Relaxed structures: Ag3Ga

Biaxial strain was applied to Ag3Ga in the (111) plane. Positive strain is tensile. The atoms and the rest of the lattice relaxed, so that the only stress is the imposed one.

Ag3Ga (Pm-3m), relaxed in vdW-DF3-opt1 (Quantum ESPRESSO):
{"group": "Pm-3m", "cell": {"a": 4.056}, "sites": [["Ag", "3c", 0, 0.5, 0.5], ["Ga", "1a", 0, 0, 0]]}

Ag3Ga (Pm-3m), -1.6% biaxial strain in the (111) plane, relaxed in r2SCAN (our DFT code):
{"group": "R-3m", "cell": {"a": 5.671, "c": 7.177}, "sites": [["Ag", "9e", 0, 0.5, 0], ["Ga", "3a", 0, 0, 0]]}

Ag3Ga (Pm-3m), -1.6% biaxial strain in the (111) plane, relaxed in PBEsol (our DFT code):
{"group": "R-3m", "cell": {"a": 5.612, "c": 7.096}, "sites": [["Ag", "9e", 0, 0.5, 0], ["Ga", "3a", 0, 0, 0]]}

Ag3Ga (Pm-3m), -1.6% biaxial strain in the (111) plane, relaxed in LDA (VASP):
{"group": "R-3m", "cell": {"a": 5.546, "c": 7.018}, "sites": [["Ag", "9e", 0, 0.5, 0], ["Ga", "3a", 0, 0, 0]]}

Ag3Ga (Pm-3m), -1.6% biaxial strain in the (111) plane, relaxed in HSE06 (our DFT code):
{"group": "R-3m", "cell": {"a": 5.716, "c": 7.194}, "sites": [["Ag", "9e", 0, 0.5, 0], ["Ga", "3a", 0, 0, 0]]}

Ag3Ga (Pm-3m), -0.8% biaxial strain in the (111) plane, relaxed in r2SCAN (our DFT code):
{"group": "R-3m", "cell": {"a": 5.717, "c": 7.114}, "sites": [["Ag", "9e", 0, 0.5, 0], ["Ga", "3a", 0, 0, 0]]}

Ag3Ga (Pm-3m), -0.8% biaxial strain in the (111) plane, relaxed in PBEsol (our DFT code):
{"group": "R-3m", "cell": {"a": 5.657, "c": 7.037}, "sites": [["Ag", "9e", 0, 0.5, 0], ["Ga", "3a", 0, 0, 0]]}

Ag3Ga (Pm-3m), -0.8% biaxial strain in the (111) plane, relaxed in LDA (VASP):
{"group": "R-3m", "cell": {"a": 5.591, "c": 6.96}, "sites": [["Ag", "9e", 0, 0.5, 0], ["Ga", "3a", 0, 0, 0]]}

Ag3Ga (Pm-3m), -0.8% biaxial strain in the (111) plane, relaxed in HSE06 (our DFT code):
{"group": "R-3m", "cell": {"a": 5.763, "c": 7.155}, "sites": [["Ag", "9e", 0, 0.5, 0], ["Ga", "3a", 0, 0, 0]]}

Ag3Ga (Pm-3m), +0.8% biaxial strain in the (111) plane, relaxed in r2SCAN (our DFT code):
{"group": "R-3m", "cell": {"a": 5.81, "c": 7.004}, "sites": [["Ag", "9e", 0, 0.5, 0], ["Ga", "3a", 0, 0, 0]]}

Ag3Ga (Pm-3m), +0.8% biaxial strain in the (111) plane, relaxed in PBEsol (our DFT code):
{"group": "R-3m", "cell": {"a": 5.748, "c": 6.932}, "sites": [["Ag", "9e", 0, 0.5, 0], ["Ga", "3a", 0, 0, 0]]}

Ag3Ga (Pm-3m), +0.8% biaxial strain in the (111) plane, relaxed in LDA (VASP):
{"group": "R-3m", "cell": {"a": 5.681, "c": 6.846}, "sites": [["Ag", "9e", 0, 0.5, 0], ["Ga", "3a", 0, 0, 0]]}

Ag3Ga (Pm-3m), +0.8% biaxial strain in the (111) plane, relaxed in HSE06 (our DFT code):
{"group": "R-3m", "cell": {"a": 5.856, "c": 7.073}, "sites": [["Ag", "9e", 0, 0.5, 0], ["Ga", "3a", 0, 0, 0]]}

Ag3Ga (Pm-3m), +1.6% biaxial strain in the (111) plane, relaxed in r2SCAN (our DFT code):
{"group": "R-3m", "cell": {"a": 5.856, "c": 6.945}, "sites": [["Ag", "9e", 0, 0.5, 0], ["Ga", "3a", 0, 0, 0]]}

Ag3Ga (Pm-3m), +1.6% biaxial strain in the (111) plane, relaxed in PBEsol (our DFT code):
{"group": "R-3m", "cell": {"a": 5.794, "c": 6.874}, "sites": [["Ag", "9e", 0, 0.5, 0], ["Ga", "3a", 0, 0, 0]]}

Ag3Ga (Pm-3m), +1.6% biaxial strain in the (111) plane, relaxed in LDA (VASP):
{"group": "R-3m", "cell": {"a": 5.726, "c": 6.787}, "sites": [["Ag", "9e", 0, 0.5, 0], ["Ga", "3a", 0, 0, 0]]}

Ag3Ga (Pm-3m), +1.6% biaxial strain in the (111) plane, relaxed in vdW-DF3-opt1 (Quantum ESPRESSO):
{"group": "R-3m", "cell": {"a": 5.828, "c": 6.906}, "sites": [["Ag", "9e", 0, 0.5, 0], ["Ga", "3a", 0, 0, 0]]}

Ag3Ga (Pm-3m), +1.6% biaxial strain in the (111) plane, relaxed in HSE06 (our DFT code):
{"group": "R-3m", "cell": {"a": 5.902, "c": 7.034}, "sites": [["Ag", "9e", 0, 0.5, 0], ["Ga", "3a", 0, 0, 0]]}

Ag3Ga (Pm-3m), +1.6% biaxial strain in the (111) plane, other dimensions held, relaxed in r2SCAN (our DFT code):
{"group": "R-3m", "cell": {"a": 5.856, "c": 7.059}, "sites": [["Ag", "9e", 0, 0.5, 0], ["Ga", "3a", 0, 0, 0]]}

Ag3Ga (Pm-3m), +1.6% biaxial strain in the (111) plane, other dimensions held, relaxed in PBEsol (our DFT code):
{"group": "R-3m", "cell": {"a": 5.794, "c": 6.984}, "sites": [["Ag", "9e", 0, 0.5, 0], ["Ga", "3a", 0, 0, 0]]}

Ag3Ga (Pm-3m), +1.6% biaxial strain in the (111) plane, other dimensions held, relaxed in LDA (VASP):
{"group": "R-3m", "cell": {"a": 5.726, "c": 6.903}, "sites": [["Ag", "9e", 0, 0.5, 0], ["Ga", "3a", 0, 0, 0]]}

Ag3Ga (Pm-3m), +1.6% biaxial strain in the (111) plane, other dimensions held, relaxed in HSE06 (our DFT code):
{"group": "R-3m", "cell": {"a": 5.902, "c": 7.115}, "sites": [["Ag", "9e", 0, 0.5, 0], ["Ga", "3a", 0, 0, 0]]}
